Relaxed structures: Mn3Ge

In Mn3Ge, one Ge atom in 6 was replaced by Mg, Ag or Pt. All runs used one cell of 24 atoms, in which the atoms and the lattice relaxed.

Mg substituting for Ge in Mn3Ge (P63/mmc), 1 in 6, spin-polarized, relaxed in PBEsol:
{"group": "R32", "cell": {"a": 8.842, "c": 12.334}, "sites": [["Ge", "6c", 0, 0, 0.1666], ["Ge", "9d", 0, 0.3361, 0], ["Mg", "3b", 0, 0, 0.5], ["Mn", "9d", 0, 0.8297, 0], ["Mn", "9e", 0, 0.5038, 0.5], ["Mn", "18f", 0.0017, 0.8253, 0.6694], ["Mn", "18f", 0.005, 0.5108, 0.8324]]}

Ag substituting for Ge in Mn3Ge (P63/mmc), 1 in 6, spin-polarized, relaxed in r2SCAN:
{"group": "R32", "cell": {"a": 9.575, "c": 13.351}, "sites": [["Ag", "3a", 0, 0, 0], ["Ge", "6c", 0, 0, 0.3341], ["Ge", "9e", 0, 0.3334, 0.5], ["Mn", "9d", 0, 0.498, 0], ["Mn", "9e", 0, 0.8366, 0.5], ["Mn", "18f", 0.0005, 0.8333, 0.8312], ["Mn", "18f", 0.0035, 0.499, 0.3321]]}

Ag substituting for Ge in Mn3Ge (P63/mmc), 1 in 6, spin-polarized, relaxed in PBEsol:
{"group": "R32", "cell": {"a": 8.819, "c": 12.301}, "sites": [["Ag", "3b", 0, 0, 0.5], ["Ge", "6c", 0, 0, 0.1661], ["Ge", "9d", 0, 0.3358, 0], ["Mn", "9d", 0, 0.8273, 0], ["Mn", "9e", 0, 0.5039, 0.5], ["Mn", "18f", 0.0015, 0.8265, 0.6683], ["Mn", "18f", 0.0039, 0.5106, 0.8332]]}

Pt substituting for Ge in Mn3Ge (P63/mmc), 1 in 6, spin-polarized, relaxed in PBEsol:
{"group": "R32", "cell": {"a": 8.798, "c": 12.252}, "sites": [["Ge", "6c", 0, 0, 0.3323], ["Ge", "9e", 0, 0.3347, 0.5], ["Mn", "9d", 0, 0.5057, 0], ["Mn", "9e", 0, 0.827, 0.5], ["Mn", "18f", 0.001, 0.827, 0.1655], ["Mn", "18f", 0.0015, 0.5069, 0.3339], ["Pt", "3a", 0, 0, 0]]}
